Trigonal BaPdAlGa from first principles

This crystal was derived from BaPdZnGa (R3m) by replacing Zn by Al.

Our DFT code relaxed the cell in r2SCAN, with our DFT code's soft PAW datasets, plane waves to 500 eV, Gaussian smearing of 0.1 eV. A copy was also relaxed with PBEsol (our DFT code).

Computing times, on virtual CPUs of a shared AMD EPYC server
Method | k-points | One run
r2SCAN (our DFT code) | 11×11×11 | 87 s on 1 CPU
PBEsol (our DFT code) | 11×11×11 | 57 s on 1 CPU
SCAN+rVV10 (VASP) | 11×11×11 | not given
r2SCAN+SOC (our DFT code) | 11×11×11 | 90 s on 2 CPUs
HSE06 (our DFT code) | 9×9×9 | 60 s on 6 CPUs
One run is the wall time to compute the 4-atom cell from scratch, at fixed geometry with those k-points, plus any analysis of its bands, orbitals and charges, which differs between methods.

The plasma energy is the unscreened one, from the bands' slopes on the Fermi surface, which was sampled on a fine grid of its own, and not on the k-mesh. It is not the plasmon's energy, which is shifted by transitions between bands. Among metals that have been measured, Drude fits to optical data mostly come within 10% of such values for simple and noble metals. They are up to about 40% lower for transition metals and their compounds, and lower still for strongly correlated ones. The mean over directions is a root mean square, and can be far from the value in any one direction: here the values in the basal plane and along c differ by a factor of up to 1.6. The product ρλ of resistivity and mean free path follows from the Fermi surface alone, which was sampled on a fine grid of its own, and not on the k-mesh. It assumes one mean free path λ for all electrons, and gives neither ρ nor λ by itself. The smaller it is, the less resistivity a thin film's or wire's surfaces add. As a guide to real films it is rough: among metals that have been measured, fits to resistivity against thickness match it for some, and are larger for most, at times tenfold. The mean over directions is a harmonic one.

The crystal is trigonal (R3m). Its primitive cell in POSCAR format:
BaPdAlGa
1.0
-4.41 0 0
2.205 -3.8192 0
2.205 1.2731 6.0385
Al Ga Pd Ba
1 1 1 1
Direct
0.3814 0.1907 0.5721
0.9461 0.473 0.4191
0.6353 0.8176 0.4529
0.9998 0.9999 0.9998

Property | Method and value
Formation energy (eV/atom) | r2SCAN gives −0.587, PBEsol gives −0.544
Volume per atom (Å³) | r2SCAN gives 25.43, PBEsol gives 24.64
Drude plasma energy (mean over directions), in eV | r2SCAN gives 4.17, PBEsol gives 4.14
Resistivity times mean free path, ρλ (mean over directions), in 10⁻¹⁶ Ω m² | r2SCAN gives 15.6, PBEsol gives 15.3

It has no band gap in r2SCAN. It has none in HSE06 either.

At 0 K, r2SCAN finds no imaginary vibration in a supercell of 256 atoms.